Relaxed structures: SrLiCuO2

In SrLiCuO2, a fraction x of the Cu atoms was replaced by Ag. Every composition used one cell of 20 atoms with 4 of these sites, and the atoms and the lattice relaxed.

SrLiCuO2 (P-4m2), relaxed in HSE06 (VASP):
{"group": "P-4m2", "cell": {"a": 5.382, "c": 9.868}, "sites": [["Cu", "4j", 0, 0.2472, 0.123], ["Li", "4k", 0.2431, 0.5, 0.3689], ["O", "2e", 0, 0, 0.2533], ["O", "2f", 0.5, 0.5, 0.2531], ["O", "2g", 0, 0.5, 0.4974], ["O", "2g", 0, 0.5, 0.9981], ["Sr", "1b", 0.5, 0.5, 0], ["Sr", "1d", 0, 0, 0.5], ["Sr", "2g", 0, 0.5, 0.7467]]}

SrLiCuO2 (P-4m2), relaxed in PBEsol (Quantum ESPRESSO):
{"group": "P-4m2", "cell": {"a": 5.311, "c": 9.814}, "sites": [["Cu", "4j", 0, 0.2437, 0.1196], ["Li", "4k", 0.2413, 0.5, 0.3668], ["O", "2e", 0, 0, 0.2534], ["O", "2f", 0.5, 0.5, 0.25], ["O", "2g", 0, 0.5, 0.4993], ["O", "2g", 0, 0.5, 0.9961], ["Sr", "1b", 0.5, 0.5, 0], ["Sr", "1d", 0, 0, 0.5], ["Sr", "2g", 0, 0.5, 0.7473]]}

SrLiCuO2 (P-4m2), relaxed in r2SCAN (VASP):
{"group": "P-4m2", "cell": {"a": 5.358, "c": 9.889}, "sites": [["Cu", "4j", 0, 0.2441, 0.1197], ["Li", "4k", 0.2415, 0.5, 0.3671], ["O", "2e", 0, 0, 0.2523], ["O", "2f", 0.5, 0.5, 0.2517], ["O", "2g", 0, 0.5, 0.4977], ["O", "2g", 0, 0.5, 0.9967], ["Sr", "1b", 0.5, 0.5, 0], ["Sr", "1d", 0, 0, 0.5], ["Sr", "2g", 0, 0.5, 0.7469]]}

Sr4Li4Cu3AgO8 (Pm), relaxed in PBEsol (Quantum ESPRESSO):
{"group": "Pm", "cell": {"a": 5.353, "b": 5.239, "c": 9.942, "beta": 90.23}, "sites": [["Ag", "1b", 0.1917, 0.5, 0.6359], ["Cu", "1b", 0.7059, 0.5, 0.622], ["Cu", "2c", 0.999, 0.2541, 0.8667], ["Li", "1a", 0.313, 0, 0.1575], ["Li", "1a", 0.8157, 0, 0.0898], ["Li", "2c", 0.5389, 0.2694, 0.3899], ["O", "1a", 0.0053, 0, 0.2451], ["O", "1a", 0.0058, 0, 0.7405], ["O", "1a", 0.4814, 0, 0.5009], ["O", "1a", 0.5111, 0, 0.0063], ["O", "1b", 0.4711, 0.5, 0.2532], ["O", "1b", 0.5042, 0.5, 0.7661], ["O", "1b", 0.9065, 0.5, 0.4756], ["O", "1b", 0.9893, 0.5, 0.999], ["Sr", "1a", 0.0109, 0, 0.4892], ["Sr", "1a", 0.5032, 0, 0.7545], ["Sr", "1b", 0.013, 0.5, 0.2429], ["Sr", "1b", 0.4963, 0.5, 0.0084]]}

Sr4Li4Cu3AgO8 (Pm), relaxed in r2SCAN (VASP):
{"group": "Pm", "cell": {"a": 5.39, "b": 5.276, "c": 10.029, "beta": 90.2}, "sites": [["Ag", "1b", 0.1839, 0.5, 0.6372], ["Cu", "1b", 0.6993, 0.5, 0.6209], ["Cu", "2c", 0.9999, 0.253, 0.8677], ["Li", "1a", 0.315, 0, 0.1578], ["Li", "1a", 0.8188, 0, 0.0897], ["Li", "2c", 0.5418, 0.2699, 0.3898], ["O", "1a", 0.0077, 0, 0.7414], ["O", "1a", 0.0078, 0, 0.2434], ["O", "1a", 0.4837, 0, 0.4992], ["O", "1a", 0.514, 0, 0.008], ["O", "1b", 0.4726, 0.5, 0.2546], ["O", "1b", 0.5003, 0.5, 0.7654], ["O", "1b", 0.8992, 0.5, 0.4751], ["O", "1b", 0.9899, 0.5, 0.9984], ["Sr", "1a", 0.0106, 0, 0.4881], ["Sr", "1a", 0.5042, 0, 0.7544], ["Sr", "1b", 0.0125, 0.5, 0.2426], ["Sr", "1b", 0.4972, 0.5, 0.0089]]}

Sr2Li2CuAgO4 (C2), relaxed in PBEsol (Quantum ESPRESSO):
{"group": "C2", "cell": {"a": 7.606, "b": 7.444, "c": 10.034, "beta": 90.23}, "sites": [["Ag", "4c", 0.1088, 0.6065, 0.8804], ["Cu", "4c", 0.1427, 0.3639, 0.1233], ["Li", "4c", 0.1251, 0.166, 0.3488], ["Li", "4c", 0.13, 0.8999, 0.614], ["O", "4c", 0.0065, 0.9942, 0.2524], ["O", "4c", 0.0328, 0.4556, 0.2683], ["O", "4c", 0.2437, 0.7363, 0.5037], ["O", "4c", 0.2498, 0.2642, 0.9811], ["Sr", "2a", 0, 0.0067, 0], ["Sr", "2b", 0, 0.5126, 0.5], ["Sr", "4c", 0.2445, 0.7538, 0.2617]]}

Sr2Li2CuAgO4 (C2), relaxed in r2SCAN (VASP):
{"group": "C2", "cell": {"a": 7.672, "b": 7.458, "c": 10.126, "beta": 90.21}, "sites": [["Ag", "4c", 0.1079, 0.6044, 0.88], ["Cu", "4c", 0.1442, 0.3623, 0.1228], ["Li", "4c", 0.1239, 0.172, 0.3461], ["Li", "4c", 0.129, 0.9039, 0.6103], ["O", "4c", 0.0053, 0.9952, 0.2547], ["O", "4c", 0.0342, 0.451, 0.2681], ["O", "4c", 0.2441, 0.7358, 0.5059], ["O", "4c", 0.2484, 0.7637, 0.0191], ["Sr", "2a", 0, 0.007, 0], ["Sr", "2b", 0, 0.5105, 0.5], ["Sr", "4c", 0.2437, 0.7529, 0.263]]}

Sr4Li4CuAg3O8 (Pm), unstable to distortion according to a learned potential, relaxed in PBEsol (Quantum ESPRESSO):
{"group": "Pm", "cell": {"a": 5.308, "b": 5.429, "c": 10.147, "beta": 90.24}, "sites": [["Ag", "1b", 0.7909, 0.5, 0.3705], ["Ag", "2c", 0.9976, 0.2505, 0.1286], ["Cu", "1b", 0.2864, 0.5, 0.3738], ["Li", "1a", 0.2177, 0, 0.8941], ["Li", "1a", 0.7263, 0, 0.8644], ["Li", "2c", 0.4629, 0.2659, 0.6129], ["O", "1a", 0.0007, 0, 0.7536], ["O", "1a", 0.4973, 0, 0.0003], ["O", "1a", 0.5096, 0, 0.5041], ["O", "1a", 0.9877, 0, 0.281], ["O", "1b", 0.0081, 0.5, 0.975], ["O", "1b", 0.0843, 0.5, 0.5178], ["O", "1b", 0.4915, 0.5, 0.232], ["O", "1b", 0.5142, 0.5, 0.745], ["Sr", "1a", 0.4946, 0, 0.2558], ["Sr", "1a", 0.9896, 0, 0.5157], ["Sr", "1b", 0.4983, 0.5, 0.9879], ["Sr", "1b", 0.982, 0.5, 0.7461]]}

Sr4Li4CuAg3O8 (Pm), unstable to distortion according to a learned potential, relaxed in r2SCAN (VASP):
{"group": "Pm", "cell": {"a": 5.34, "b": 5.47, "c": 10.236, "beta": 90.02}, "sites": [["Ag", "1b", 0.79, 0.5, 0.6294], ["Ag", "2c", 0.995, 0.25, 0.8723], ["Cu", "1b", 0.2858, 0.5, 0.6265], ["Li", "1a", 0.2439, 0, 0.1177], ["Li", "1a", 0.755, 0, 0.1219], ["Li", "2c", 0.4532, 0.265, 0.3862], ["O", "1a", 0.0067, 0, 0.2453], ["O", "1a", 0.5016, 0, 0.0004], ["O", "1a", 0.5058, 0, 0.4941], ["O", "1a", 0.9882, 0, 0.7199], ["O", "1b", 0.0839, 0.5, 0.4827], ["O", "1b", 0.4911, 0.5, 0.768], ["O", "1b", 0.5048, 0.5, 0.2567], ["O", "1b", 0.9994, 0.5, 0.0251], ["Sr", "1a", 0.4919, 0, 0.7437], ["Sr", "1a", 0.9854, 0, 0.484], ["Sr", "1b", 0.4934, 0.5, 0.013], ["Sr", "1b", 0.9768, 0.5, 0.2545]]}

SrLiAgO2 (P-4m2), relaxed in PBEsol (Quantum ESPRESSO):
{"group": "P-4m2", "cell": {"a": 5.409, "c": 10.271}, "sites": [["Ag", "4j", 0, 0.2495, 0.1205], ["Li", "4k", 0.2421, 0.5, 0.3681], ["O", "2e", 0, 0, 0.2732], ["O", "2f", 0.5, 0.5, 0.2521], ["O", "2g", 0, 0.5, 0.495], ["O", "2g", 0, 0.5, 0.9688], ["Sr", "1b", 0.5, 0.5, 0], ["Sr", "1d", 0, 0, 0.5], ["Sr", "2g", 0, 0.5, 0.7344]]}

SrLiAgO2 (P-4m2), relaxed in r2SCAN (VASP):
{"group": "P-4m2", "cell": {"a": 5.442, "c": 10.366}, "sites": [["Ag", "4j", 0, 0.2498, 0.121], ["Li", "4k", 0.2429, 0.5, 0.3693], ["O", "2e", 0, 0, 0.2728], ["O", "2f", 0.5, 0.5, 0.2544], ["O", "2g", 0, 0.5, 0.4935], ["O", "2g", 0, 0.5, 0.9693], ["Sr", "1b", 0.5, 0.5, 0], ["Sr", "1d", 0, 0, 0.5], ["Sr", "2g", 0, 0.5, 0.7337]]}
